BiSbSe4 (Cmcm)

BiSbSe4 was derived from BiPO4 (P21/m) by replacing O by Se, then replacing P by Sb.

How was it computed?
Our DFT code relaxed the cell in r2SCAN, with our DFT code's soft PAW datasets, plane waves to 500 eV, Gaussian smearing of 0.1 eV. That geometry also served for the hybrid HSE06 (VASP). A copy was also relaxed with PBEsol (our DFT code).

Computing times, on virtual CPUs of a shared Intel Xeon (Granite Rapids) server
Method | k-points | One run
r2SCAN (our DFT code) | 5×3×5 | 2.1 min on 2 CPUs
r2SCAN (VASP) | 5×3×5 | not given
PBEsol (our DFT code) | 5×3×5 | 2.6 min on 1 CPU
SCAN (VASP) | 5×3×5 | not given
HSE06 (VASP) | 3×2×3 | not given
One run is the wall time to compute the 12-atom cell from scratch, at fixed geometry with those k-points, plus any analysis of its bands, orbitals and charges, which differs between methods.

A machine-learned potential finds that this structure, once disturbed, distorts and gains at least 99 meV per atom. The HSE06 k-mesh misses a band edge, which was reached by a step of 0.54 eV along the r2SCAN bands. Spin-orbit coupling is left out of the properties listed below, though the crystal holds Bi.

Where are the atoms?
Orthorhombic, Cmcm (No. 63), with a = 9.541 Å, b = 8.828 Å, c = 9.968 Å
Se 8f (0, 0.183, 0.062), 8g (0.299, 0.052, 1/4)
Sb 4c (0, 0.380, 1/4)
Bi 4c (0, 0.043, 3/4)

What does the calculation predict?
Property | Method and value
Band gap (eV) | r2SCAN gives 0.52, HSE06 gives 1.07, PBEsol gives 0.00
Formation energy (eV/atom) | r2SCAN gives −0.084, PBEsol gives 0.012
Volume per atom (Å³) | r2SCAN gives 34.98, PBEsol gives 32.28
Harmonic-mean electron mass (m_e) | r2SCAN gives 0.970
Harmonic-mean hole mass (m_e) | r2SCAN gives 0.88
Highest TO phonon at Γ (cm⁻¹) | PBEsol gives 254

In r2SCAN the gap is direct; the valence edge is mainly Se p; the conduction edge is mainly Se p and Sb s. Local-orbital PBE in the program CP2K disagrees on the volume per atom, giving 37.43 Å³.

What is known of its stability?
At 0 K, PBEsol finds it unstable, with imaginary vibration at the zone centre (down to 56i cm⁻¹).